Computed properties of B4Al2P5As (Pmm2)

B4Al2P5As was modelled from Ga4Al2P5As (Pmm2; itself made from GaP by substitution) by replacing Ga by B.

Method
The DFT code relaxed the cell in PBEsol, with the DFT code's soft PAW datasets, plane waves to 420 eV, Gaussian smearing of 0.02 eV. That geometry also served for the hybrid HSE06. A copy was also relaxed with the machine-learned potential PET-MAD-S 1.6 and r2SCAN.

Computing times, on virtual CPUs of a shared Intel Xeon (Granite Rapids) server
Method | k-points | One run
PBEsol | 8×8×2 | 1.7 min on 1 CPU
r2SCAN | 8×8×2 | 34 s on 1 CPU
HSE06 | 4×4×1 | 2.1 min on 1 CPU
PET-MAD-S 1.6 | n/a | under 1 s on 1 CPU
One run is the wall time to compute the 12-atom cell from scratch, at fixed geometry with those k-points, plus any analysis of its bands, orbitals and charges, which differs between methods.

The formation energy's elemental references include orthorhombic P.

Properties
Band gap (eV): PBEsol gives 0.00, HSE06 gives 0.56, r2SCAN gives 0.28
Formation energy (eV/atom): PBEsol gives −0.222, PET-MAD-S 1.6 gives −0.305, r2SCAN gives −0.295
Volume per atom (Å³): PBEsol gives 14.51, PET-MAD-S 1.6 gives 14.58, r2SCAN gives 14.69
Bulk modulus (GPa): PBEsol gives 126, PET-MAD-S 1.6 gives 121
Highest TO phonon at Γ (cm⁻¹): PBEsol gives 725, PET-MAD-S 1.6 gives 755

It has no band gap in PBEsol.

Stability
At 0 K, PBEsol finds no imaginary vibration at the zone centre.

Structure
Orthorhombic, Pmm2 (No. 25), with a = 3.381 Å, b = 3.404 Å, c = 15.132 Å
Al 1a (0, 0, 0.9867), 1a (0, 0, 0.3494)
P 1b (0, 1/2, 0.7400), 1c (1/2, 0, 0.5954), 1b (0, 1/2, 0.4516), 1b (0, 1/2, 0.0896), 1c (1/2, 0, 0.8838)
B 1d (1/2, 1/2, 0.8125), 1a (0, 0, 0.6680), 1d (1/2, 1/2, 0.5234), 1d (1/2, 1/2, 0.1605)
As 1c (1/2, 0, 0.2391)